Relaxed structures: CoAg3Al4

In CoAg3Al4, a fraction x of the Al atoms was replaced by Ti. Every composition used one cell of 8 atoms with 4 of these sites, and the atoms and the lattice relaxed.

CoAg3Al4 (C222), relaxed in r2SCAN (VASP):
{"group": "C222", "cell": {"a": 5.734, "b": 7.853, "c": 5.352}, "sites": [["Ag", "2c", 0, 0.5, 0.5], ["Ag", "4k", 0.25, 0.25, 0.2202], ["Al", "2a", 0, 0, 0], ["Al", "2b", 0, 0.5, 0], ["Al", "4k", 0.25, 0.25, 0.7084], ["Co", "2d", 0, 0, 0.5]]}

CoAg3Ti2Al2 (C222), unstable to distortion according to a learned potential, relaxed in r2SCAN (VASP):
{"group": "C222", "cell": {"a": 6.126, "b": 6.811, "c": 5.937}, "sites": [["Ag", "2c", 0, 0.5, 0.5], ["Ag", "4k", 0.25, 0.25, 0.2232], ["Al", "2a", 0, 0, 0], ["Al", "2b", 0, 0.5, 0], ["Co", "2d", 0, 0, 0.5], ["Ti", "4k", 0.25, 0.25, 0.7101]]}

CoAg3Ti4 (C222), relaxed in r2SCAN (VASP):
{"group": "C222", "cell": {"a": 5.565, "b": 8.036, "c": 5.704}, "sites": [["Ag", "2c", 0, 0.5, 0.5], ["Ag", "4k", 0.25, 0.25, 0.2344], ["Co", "2d", 0, 0, 0.5], ["Ti", "2a", 0, 0, 0], ["Ti", "2b", 0, 0.5, 0], ["Ti", "4k", 0.25, 0.25, 0.7075]]}
